Crystal record: AuCuSnSb (P3m1)

AuCuSnSb was built from AuCuSnBi (P3m1; itself made from SnCu by substitution) by replacing Bi by Sb.

PBE: plane-wave DFT (VASP), gave the structure
PET-MAD-S 1.6: machine-learned potential, relaxed for itself

Computing times, on virtual CPUs of a shared server
Method | k-points | One run
PBE (VASP) | 10×10×7 | 59 s on 1 CPU
r2SCAN (VASP) | 10×10×7 | 2.5 min on 2 CPUs
PET-MAD-S 1.6 | n/a | under 1 s on 1 CPU
One run is the wall time to compute the 4-atom cell from scratch, at fixed geometry with those k-points, plus any analysis of its bands, orbitals and charges, which differs between methods.

The plasma energy is the unscreened one, from the bands' slopes on the Fermi surface, which was sampled on a fine grid of its own, and not on the k-mesh. It is not the plasmon's energy, which is shifted by transitions between bands. Among metals that have been measured, Drude fits to optical data mostly come within 10% of such values for simple and noble metals. They are up to about 40% lower for transition metals and their compounds, and lower still for strongly correlated ones. The mean over directions is a root mean square. Spin-orbit coupling can matter with Au: in tests on metals with 5d elements, it lowered the plasma energy by 5% typically and 17% at most. The product ρλ of resistivity and mean free path follows from the Fermi surface alone, which was sampled on a fine grid of its own, and not on the k-mesh. It assumes one mean free path λ for all electrons, and gives neither ρ nor λ by itself. The smaller it is, the less resistivity a thin film's or wire's surfaces add. As a guide to real films it is rough: among metals that have been measured, fits to resistivity against thickness match it for some, and are larger for most, at times tenfold. The mean over directions is a harmonic one. Spin-orbit coupling can matter with Au: in tests on W and Pt, it raised ρλ by 10 to 25%.

{"space_group": "P3m1 (No. 156)", "abc_angstrom": [4.344, 4.344, 5.344], "angles": [90, 90, 120], "sites": [["Cu", "1a", 0, 0, 0.0036], ["Sn", "1c", 0.6667, 0.3333, 0.7687], ["Au", "1a", 0, 0, 0.5037], ["Sb", "1b", 0.3333, 0.6667, 0.2241]]}

At 0 K, PBE finds no imaginary vibration at the zone centre.

Property | PBE | PET-MAD-S 1.6
Formation energy (eV/atom) | −0.085 | −0.041
Volume per atom (Å³) | 21.83 | 21.07
Drude plasma energy (mean over directions), in eV | 6.78 | n/a
Resistivity times mean free path, ρλ (mean over directions), in 10⁻¹⁶ Ω m² | 10.9 | n/a

It has no band gap in PBE.